Crystal record: MgZn3Cr8O16 (Cm)

The starting structure is that of CoZnCr4O8 (R3m), with Co replaced by Zn, and the Zn on one of its sites replaced by Mg.

Method
VASP relaxed the atoms and the lattice in PBE+U, with PBE PAW potentials (O, Mg, Cr_pv, Zn), a 520 eV cutoff, Gaussian smearing of 0.05 eV, U = 3.7 eV on Cr d and 5×5×5 k-points along the computed cell's own vectors. r2SCAN was run once at that geometry, with no U, from the same starting spins. Its potential for Cr has the 3p shell in the core. The spins are collinear and spin–orbit coupling is left out, so no moment has an orbital part. An atom's moment is the part within a sphere round it, so the atoms' moments needn't add up to the cell's. In a test, such moments on V to Ni lay typically 0.2 to 0.4 μB from measured ordered moments. In a test, a search of spin orders like the one below ended with antiparallel spins for three in four known antiferromagnets, and with parallel ones for seven in eight ferromagnets.

Computing times, on virtual CPUs of a shared Intel Xeon server
Method | k-points | Work | Runs | Total CPU time
PBE+U (VASP) | 5×5×5 | 1 cell of 28 atoms, relaxed | 6 | 7.7 h
r2SCAN (VASP) | 5×5×5 | 1 cell of 28 atoms, fixed geometry | 1 | 2.9 h
A total includes any relaxation, mostly from another method's geometry, and further runs for band edges, spin states, other properties or references, whose cells and meshes can differ.

The relaxed crystal lies within 0.1 Å of the higher symmetry R3m. In a test of crystals so near a higher symmetry, about one in twenty had stopped over 1 meV per atom short of its minimum. The PBE+U formation energy is against the pure elements, each relaxed by the same method but with no U on Cr. It includes the fitted corrections of Wang et al. (2021) that the Materials Project uses: −0.687 eV for each O and −1.999 eV for each Cr. In a test on known compounds, such values lay typically 0.05 eV per atom from measured enthalpies, and over 0.18 in one case of ten. It doesn't show whether the crystal is stable against other compounds.

Structure
The crystal is monoclinic, Cm (No. 8), with a = 10.360 Å, b = 6.002 Å, c = 10.360 Å, β = 109.2°. These and the sites are of the conventional cell, and the computed one has 28 atoms.

Element | Site | Position | Spin moment in PBE+U (μB) | Spin moment in r2SCAN (μB)
O | 2a | 0.5690, 0, 0.7043 | −0.01 | 0.00
O | 2a | 0.0689, 0, 0.2038 | −0.01 | 0.00
O | 4b | 0.0674, 0.2726, 0.9325 | 0.01 | 0.00
O | 4b | 0.0677, 0.2265, 0.4325 | 0.01 | 0.00
O | 2a | 0.7963, 0, 0.9310 | −0.01 | 0.00
O | 2a | 0.2956, 0, 0.4311 | −0.01 | 0.00
O | 2a | 0.3061, 0, 0.9211 | −0.01 | 0.00
O | 2a | 0.8059, 0, 0.4202 | −0.01 | 0.00
O | 4b | 0.3075, 0.2268, 0.6930 | 0.01 | 0.00
O | 4b | 0.3073, 0.2735, 0.1924 | 0.01 | 0.00
O | 2a | 0.0793, 0, 0.6943 | −0.01 | 0.00
O | 2a | 0.5794, 0, 0.1938 | −0.01 | 0.00
Mg | 2a | 0, 0, 0.9999 | 0.00 | 0.00
Cr | 4b | 0.1874, 0.2497, 0.3125 | 2.93 | 2.86
Cr | 2a | 0.9377, 0, 0.3124 | −2.93 | −2.86
Cr | 2a | 0.1876, 0, 0.5629 | −2.93 | −2.86
Cr | 2a | 0.6872, 0, 0.0614 | −2.93 | −2.86
Cr | 4b | 0.1874, 0.2506, 0.8128 | 2.93 | 2.86
Cr | 2a | 0.4380, 0, 0.8128 | −2.93 | −2.86
Zn | 2a | 0.8747, 0, 0.6242 | 0.00 | 0.00
Zn | 2a | 0.3753, 0, 0.1258 | 0.00 | 0.00
Zn | 2a | 1/2, 0, 0.5001 | 0.00 | 0.00

Results
Property | Method and value
Net spin moment of the 28-atom cell | PBE+U gives 0.00 μB, r2SCAN gives 0.00 μB
Formation energy | PBE+U gives −2.362 eV/atom
Volume | PBE+U gives 10.86 Å³ per atom

In PBE+U the state given has antiparallel spins that cancel, and a gap at the computed k-points. Its spins started with sizes of 4 μB on Cr. The crystal was first relaxed from a start with parallel spins, and two other patterns of signs were then tried at that geometry. The lower lay 10 meV per atom of Cr below the first state, so it was relaxed in its turn and is the one given. The first had parallel spins, with a net moment of 24.00 μB for this cell. An order that wasn't tried may lie lower. The relaxation kept the symmetry of the atoms and their starting spins. Any distortions of under 0.02 Å were then averaged out. The crystal started in the space group R3m and ended in Cm. That change may belong to this one state at 0 K, and need not be seen in a sample.